Relaxed structures: NiCdSb4

Films of NiCdSb4 with (001) faces were cut to different thicknesses. Each has the bulk's composition, and bare surfaces. Indices refer to the conventional cell of the ordered crystal (P21/c). The in-plane lattice was held at the bulk's, and all atoms relaxed.

The (001) surface of NiCdSb4 (P21/c), 6.6 Å film, relaxed in PBE (VASP):
12
Lattice="6.7732 0 0 0 6.6388 0 0 0 18.2036" pbc="T T F"
Sb 1.835 1.084 6.667
Sb 0.245 4.262 6.891
Sb 4.754 2.341 7.211
Ni 2.428 3.257 7.853
Sb 3.225 5.65 8.207
Cd 6.279 0.004 8.42
Cd 0.478 3.323 9.783
Sb 3.532 2.331 9.997
Ni 4.328 6.576 10.35
Sb 2.003 5.66 10.992
Sb 6.512 0.942 11.312
Sb 4.921 4.403 11.536

The (001) surface of NiCdSb4 (P21/c), 9.9 Å film, relaxed in PBE (VASP):
18
Lattice="6.7732 0 0 0 6.6388 0 0 0 21.5193" pbc="T T F"
Sb 1.451 5.22 6.934
Sb 2.805 2.495 6.961
Cd 0.239 1.253 7.82
Sb 5.654 3.835 7.882
Sb 4.327 0.092 8.326
Ni 3.248 4.469 8.746
Sb 1.145 5.786 9.849
Sb 2.521 2.286 10.038
Ni 3.377 0 10.76
Cd 6.763 3.319 10.76
Sb 4.233 4.353 11.481
Sb 5.608 0.852 11.67
Ni 3.505 2.17 12.773
Sb 2.427 6.547 13.194
Sb 1.1 2.804 13.638
Cd 6.515 5.386 13.699
Sb 5.302 1.419 14.585
Sb 3.949 4.144 14.559

The (001) surface of NiCdSb4 (P21/c), 13.3 Å film, relaxed in PBE (VASP):
24
Lattice="6.7732 0 0 0 6.6388 0 0 0 24.8351" pbc="T T F"
Sb 2.804 1.826 7.092
Sb 5.554 3.32 7.21
Sb 1.546 4.714 7.376
Cd 0.073 0.673 7.559
Sb 4.255 6.097 8.508
Ni 3.492 3.66 8.968
Sb 2.159 1.7 9.972
Cd 5.983 2.469 9.97
Sb 1.187 5.011 10.371
Ni 3.352 6.299 10.932
Sb 4.098 3.954 11.61
Sb 5.757 0.109 11.674
Sb 2.653 0.635 13.225
Sb 0.993 3.428 13.161
Ni 3.398 2.98 13.903
Sb 5.564 1.691 14.464
Sb 4.591 5.02 14.863
Cd 0.767 5.789 14.865
Ni 3.259 0.341 15.867
Sb 2.495 2.778 16.327
Cd 6.677 3.993 17.276
Sb 5.204 1.394 17.459
Sb 1.196 0 17.625
Sb 3.946 5.145 17.743
